Relaxed structures: TiPt2NiSi4

Biaxial strain was applied to TiPt2NiSi4 in the (010) plane. Positive strain is tensile. Indices refer to the conventional cell of the ordered crystal (Pm). The atoms and the rest of the lattice relaxed, so that the only stress is the imposed one.

TiPt2NiSi4 (Pm), relaxed in PBEsol (VASP):
{"group": "Pm", "cell": {"a": 5.465, "b": 3.479, "c": 6.04, "beta": 90.06}, "sites": [["Ni", "1b", 0.4963, 0.5, 0.3221], ["Pt", "1a", 0.9984, 0, 0.7951], ["Pt", "1b", 0.9882, 0.5, 0.1905], ["Si", "1a", 0.1886, 0, 0.4055], ["Si", "1a", 0.6553, 0, 0.089], ["Si", "1b", 0.3321, 0.5, 0.9436], ["Si", "1b", 0.8307, 0.5, 0.5658], ["Ti", "1a", 0.5104, 0, 0.6885]]}

TiPt2NiSi4 (Pm), -2% biaxial strain in the (010) plane, relaxed in PBEsol (VASP):
{"group": "Pm", "cell": {"a": 5.356, "b": 3.575, "c": 5.919, "beta": 90.06}, "sites": [["Ni", "1b", 0.4938, 0.5, 0.3234], ["Pt", "1a", 0.001, 0, 0.7962], ["Pt", "1b", 0.9863, 0.5, 0.1892], ["Si", "1a", 0.1852, 0, 0.3991], ["Si", "1a", 0.6538, 0, 0.0947], ["Si", "1b", 0.3351, 0.5, 0.9387], ["Si", "1b", 0.8323, 0.5, 0.5728], ["Ti", "1a", 0.5125, 0, 0.6858]]}

TiPt2NiSi4 (Pm), -1% biaxial strain in the (010) plane, relaxed in PBEsol (VASP):
{"group": "Pm", "cell": {"a": 5.41, "b": 3.527, "c": 5.98, "beta": 90.06}, "sites": [["Ni", "1b", 0.4951, 0.5, 0.3227], ["Pt", "1a", 0.9996, 0, 0.7956], ["Pt", "1b", 0.9872, 0.5, 0.1899], ["Si", "1a", 0.1869, 0, 0.4024], ["Si", "1a", 0.6547, 0, 0.0918], ["Si", "1b", 0.3334, 0.5, 0.9412], ["Si", "1b", 0.8315, 0.5, 0.5692], ["Ti", "1a", 0.5115, 0, 0.6872]]}

TiPt2NiSi4 (Pm), +1% biaxial strain in the (010) plane, relaxed in PBEsol (VASP):
{"group": "Pm", "cell": {"a": 5.52, "b": 3.429, "c": 6.1, "beta": 90.06}, "sites": [["Ni", "1b", 0.4972, 0.5, 0.3216], ["Pt", "1a", 0.9974, 0, 0.7945], ["Pt", "1b", 0.9892, 0.5, 0.1911], ["Si", "1a", 0.1901, 0, 0.4083], ["Si", "1a", 0.6556, 0, 0.0861], ["Si", "1b", 0.3313, 0.5, 0.946], ["Si", "1b", 0.8298, 0.5, 0.5626], ["Ti", "1a", 0.5094, 0, 0.6896]]}

TiPt2NiSi4 (Pm), +2% biaxial strain in the (010) plane, relaxed in PBEsol (VASP):
{"group": "Pm", "cell": {"a": 5.574, "b": 3.377, "c": 6.161, "beta": 90.06}, "sites": [["Ni", "1b", 0.498, 0.5, 0.3212], ["Pt", "1a", 0.9966, 0, 0.7941], ["Pt", "1b", 0.9902, 0.5, 0.1916], ["Si", "1a", 0.1914, 0, 0.4112], ["Si", "1a", 0.6555, 0, 0.0833], ["Si", "1b", 0.3309, 0.5, 0.9487], ["Si", "1b", 0.829, 0.5, 0.5593], ["Ti", "1a", 0.5084, 0, 0.6906]]}

TiPt2NiSi4 (Pm), +2% biaxial strain in the (010) plane, other dimensions held, relaxed in PBEsol (VASP):
{"group": "Pm", "cell": {"a": 5.574, "b": 3.479, "c": 6.161, "beta": 90.06}, "sites": [["Ni", "1b", 0.4999, 0.5, 0.3199], ["Pt", "1a", 0.9949, 0, 0.7926], ["Pt", "1b", 0.9908, 0.5, 0.1938], ["Si", "1a", 0.1907, 0, 0.4074], ["Si", "1a", 0.6582, 0, 0.086], ["Si", "1b", 0.3283, 0.5, 0.9459], ["Si", "1b", 0.8292, 0.5, 0.5636], ["Ti", "1a", 0.5079, 0, 0.6908]]}
